AgSbSe (C2/m)

AgSbSe was derived from AgSbTe (C2/m) by replacing Te by Se.

How was it computed?
We optimised the atoms and lattice with plane-wave r2SCAN in our DFT code, keeping the symmetry. For comparison we relaxed it with PBEsol (our DFT code), r2SCAN+D4+SOC (our DFT code) and the machine-learned potential PET-OMat-S.

Computing times, on virtual CPUs of a shared AMD EPYC server
Method | k-points | One run
r2SCAN (our DFT code) | 10×10×4 | 91 s on 1 CPU
r2SCAN (VASP) | 10×10×4 | not given
PBEsol (our DFT code) | 10×10×4 | 50 s on 1 CPU
r2SCAN+D4+SOC (our DFT code) | 10×10×4 | 89 s on 2 CPUs
HSE06 (our DFT code) | 10×10×4 | 56 s on 8 CPUs
PET-OMat-S | n/a | under 1 s on 1 CPU
One run is the wall time to compute the 6-atom cell from scratch, at fixed geometry with those k-points, plus any analysis of its bands, orbitals and charges, which differs between methods.

The density of states is a broadened average over interpolated bands, and can be 20% or more from the value at the Fermi level itself.

Where are the atoms?
{"space_group": "C2/m (No. 12)", "abc_angstrom": [7.848, 4.478, 8.937], "angles": [90, 91.8, 90], "sites": [["Ag", "4i", 0.1846, 0, 0.0707], ["Sb", "4i", 0.1802, 0, 0.587], ["Se", "4i", 0.5878, 0, 0.1914]]}

What does the calculation predict?
Property | r2SCAN | PBEsol | r2SCAN+D4+SOC | PET-OMat-S
Formation energy (eV/atom) | −0.076 | −0.020 | −0.066 | −0.061
Volume per atom (Å³) | 26.16 | 24.12 | 25.37 | 26.66
Bulk modulus (GPa) | n/a | 42 | n/a | 29
Density of states at E_F (states/eV per atom) | 0.14 | 0.24 | 0.15 | n/a
Shear modulus (GPa) | n/a | 15 | n/a | 11
Debye temperature from elasticity (K) | n/a | 168 | n/a | 148
Highest phonon at Γ (cm⁻¹) | 188 | 195 | n/a | 178

It has no band gap in r2SCAN, and the states at the Fermi level are mainly Se p and Sb p.

What is known of its stability?
At 0 K, r2SCAN finds no imaginary vibration at the zone centre.